Relaxed structures: In4Te2SeS

In In4Te2SeS, every In atom was replaced by Al or Ga. Each began in the structure of In4Te2SeS, and the atoms and the lattice relaxed within its symmetry.

In4Te2SeS (R3m), relaxed in r2SCAN+D3(BJ) (our DFT code):
{"group": "R3m", "cell": {"a": 4.144, "c": 51.148}, "sites": [["In", "3a", 0, 0, 0.0057], ["In", "3a", 0, 0, 0.4392], ["In", "3a", 0, 0, 0.4935], ["In", "3a", 0, 0, 0.9513], ["S", "3a", 0, 0, 0.6918], ["Se", "3a", 0, 0, 0.0826], ["Te", "3a", 0, 0, 0.1889], ["Te", "3a", 0, 0, 0.5893]]}

In4Te2SeS (R3m), relaxed in LDA (VASP):
{"group": "R3m", "cell": {"a": 4.104, "c": 49.071}, "sites": [["In", "3a", 0, 0, 0.0493], ["In", "3a", 0, 0, 0.5059], ["In", "3a", 0, 0, 0.5617], ["In", "3a", 0, 0, 0.9933], ["S", "3a", 0, 0, 0.3064], ["Se", "3a", 0, 0, 0.9193], ["Te", "3a", 0, 0, 0.4125], ["Te", "3a", 0, 0, 0.8092]]}

In4Te2SeS (R3m), relaxed in r2SCAN+rVV10 (our DFT code):
{"group": "R3m", "cell": {"a": 4.141, "c": 51.026}, "sites": [["In", "3a", 0, 0, 0.0058], ["In", "3a", 0, 0, 0.4391], ["In", "3a", 0, 0, 0.4936], ["In", "3a", 0, 0, 0.9512], ["S", "3a", 0, 0, 0.692], ["Se", "3a", 0, 0, 0.0824], ["Te", "3a", 0, 0, 0.1891], ["Te", "3a", 0, 0, 0.5891]]}

In4Te2SeS (R3m), relaxed in HSE06+D3(BJ) (our DFT code):
{"group": "R3m", "cell": {"a": 4.095, "c": 49.54}, "sites": [["In", "3a", 0, 0, 0.0499], ["In", "3a", 0, 0, 0.5053], ["In", "3a", 0, 0, 0.5609], ["In", "3a", 0, 0, 0.9941], ["S", "3a", 0, 0, 0.3074], ["Se", "3a", 0, 0, 0.9183], ["Te", "3a", 0, 0, 0.4128], ["Te", "3a", 0, 0, 0.809]]}

In4Te2SeS (R3m), relaxed in rev-vdW-DF2 (CP2K):
{"group": "R3m", "cell": {"a": 4.21, "c": 51.021}, "sites": [["In", "3a", 0, 0, 0.0066], ["In", "3a", 0, 0, 0.4384], ["In", "3a", 0, 0, 0.4936], ["In", "3a", 0, 0, 0.9512], ["S", "3a", 0, 0, 0.6931], ["Se", "3a", 0, 0, 0.0812], ["Te", "3a", 0, 0, 0.1895], ["Te", "3a", 0, 0, 0.5887]]}

Al4Te2SeS (R3m), relaxed in rVV10 (our DFT code):
{"group": "R3m", "cell": {"a": 3.938, "c": 49.69}, "sites": [["Al", "3a", 0, 0, 0.0043], ["Al", "3a", 0, 0, 0.4407], ["Al", "3a", 0, 0, 0.4925], ["Al", "3a", 0, 0, 0.9524], ["S", "3a", 0, 0, 0.6888], ["Se", "3a", 0, 0, 0.0852], ["Te", "3a", 0, 0, 0.187], ["Te", "3a", 0, 0, 0.5914]]}

Al4Te2SeS (R3m), relaxed in LDA (VASP):
{"group": "R3m", "cell": {"a": 3.836, "c": 48.819}, "sites": [["Al", "3a", 0, 0, 0.0478], ["Al", "3a", 0, 0, 0.5073], ["Al", "3a", 0, 0, 0.5596], ["Al", "3a", 0, 0, 0.9955], ["S", "3a", 0, 0, 0.3103], ["Se", "3a", 0, 0, 0.9155], ["Te", "3a", 0, 0, 0.4094], ["Te", "3a", 0, 0, 0.8123]]}

Al4Te2SeS (R3m), relaxed in r2SCAN+rVV10 (our DFT code):
{"group": "R3m", "cell": {"a": 3.875, "c": 50.056}, "sites": [["Al", "3a", 0, 0, 0.0039], ["Al", "3a", 0, 0, 0.441], ["Al", "3a", 0, 0, 0.4923], ["Al", "3a", 0, 0, 0.9526], ["S", "3a", 0, 0, 0.6883], ["Se", "3a", 0, 0, 0.086], ["Te", "3a", 0, 0, 0.1862], ["Te", "3a", 0, 0, 0.592]]}

Al4Te2SeS (R3m), relaxed in HSE06+D3(BJ) (our DFT code):
{"group": "R3m", "cell": {"a": 3.824, "c": 48.571}, "sites": [["Al", "3a", 0, 0, 0.004], ["Al", "3a", 0, 0, 0.4409], ["Al", "3a", 0, 0, 0.4933], ["Al", "3a", 0, 0, 0.9516], ["S", "3a", 0, 0, 0.689], ["Se", "3a", 0, 0, 0.0852], ["Te", "3a", 0, 0, 0.1881], ["Te", "3a", 0, 0, 0.5901]]}

Ga4Te2SeS (R3m), relaxed in rVV10 (our DFT code):
{"group": "R3m", "cell": {"a": 3.977, "c": 48.52}, "sites": [["Ga", "3a", 0, 0, 0.0037], ["Ga", "3a", 0, 0, 0.4412], ["Ga", "3a", 0, 0, 0.4922], ["Ga", "3a", 0, 0, 0.9525], ["S", "3a", 0, 0, 0.6895], ["Se", "3a", 0, 0, 0.0849], ["Te", "3a", 0, 0, 0.187], ["Te", "3a", 0, 0, 0.5912]]}

Ga4Te2SeS (R3m), relaxed in LDA (VASP):
{"group": "R3m", "cell": {"a": 3.845, "c": 47.285}, "sites": [["Ga", "3a", 0, 0, 0.0473], ["Ga", "3a", 0, 0, 0.5079], ["Ga", "3a", 0, 0, 0.5587], ["Ga", "3a", 0, 0, 0.9965], ["S", "3a", 0, 0, 0.3102], ["Se", "3a", 0, 0, 0.9153], ["Te", "3a", 0, 0, 0.4091], ["Te", "3a", 0, 0, 0.8127]]}

Ga4Te2SeS (R3m), relaxed in r2SCAN+rVV10 (our DFT code):
{"group": "R3m", "cell": {"a": 3.883, "c": 48.835}, "sites": [["Ga", "3a", 0, 0, 0.0029], ["Ga", "3a", 0, 0, 0.4419], ["Ga", "3a", 0, 0, 0.4916], ["Ga", "3a", 0, 0, 0.9531], ["S", "3a", 0, 0, 0.6885], ["Se", "3a", 0, 0, 0.0861], ["Te", "3a", 0, 0, 0.1858], ["Te", "3a", 0, 0, 0.5924]]}

Ga4Te2SeS (R3m), relaxed in HSE06+D3(BJ) (our DFT code):
{"group": "R3m", "cell": {"a": 3.848, "c": 47.432}, "sites": [["Ga", "3a", 0, 0, 0.0031], ["Ga", "3a", 0, 0, 0.4418], ["Ga", "3a", 0, 0, 0.4928], ["Ga", "3a", 0, 0, 0.9519], ["S", "3a", 0, 0, 0.6892], ["Se", "3a", 0, 0, 0.0854], ["Te", "3a", 0, 0, 0.1879], ["Te", "3a", 0, 0, 0.5903]]}

Ga4Te2SeS (R3m), relaxed in rev-vdW-DF2 (CP2K):
{"group": "R3m", "cell": {"a": 3.955, "c": 48.582}, "sites": [["Ga", "3a", 0, 0, 0.0039], ["Ga", "3a", 0, 0, 0.4408], ["Ga", "3a", 0, 0, 0.4916], ["Ga", "3a", 0, 0, 0.9531], ["S", "3a", 0, 0, 0.6899], ["Se", "3a", 0, 0, 0.0846], ["Te", "3a", 0, 0, 0.1865], ["Te", "3a", 0, 0, 0.5918]]}
